Relaxed structures: HfVO4

In HfVO4, every V atom was replaced by Nb or W. Each began in the structure of HfVO4, and the atoms and the lattice relaxed within its symmetry.

HfWO4 (Pc), relaxed in PBE (VASP):
{"group": "Pc", "cell": {"a": 5.211, "b": 4.93, "c": 5.519, "beta": 99.0}, "sites": [["Hf", "2a", 0.3028, 0.2145, 0.6922], ["O", "2a", 0.0729, 0.0109, 0.3818], ["O", "2a", 0.4097, 0.4376, 0.3809], ["O", "2a", 0.5759, 0.0326, 0.0479], ["O", "2a", 0.8713, 0.4772, 0.6425], ["W", "2a", 0.7674, 0.2595, 0.3546]]}

HfNbO4 (Pc), held on the lattice of HfVO4, relaxed in PBE (VASP):
{"group": "Pc", "cell": {"a": 4.915, "b": 4.933, "c": 5.354, "beta": 96.26}, "sites": [["Hf", "2a", 0.2913, 0.2237, 0.7113], ["Nb", "2a", 0.7786, 0.2433, 0.2961], ["O", "2a", 0.0376, 0.0383, 0.9691], ["O", "2a", 0.4274, 0.4265, 0.3879], ["O", "2a", 0.5441, 0.0433, 0.0147], ["O", "2a", 0.9211, 0.4419, 0.6208]]}
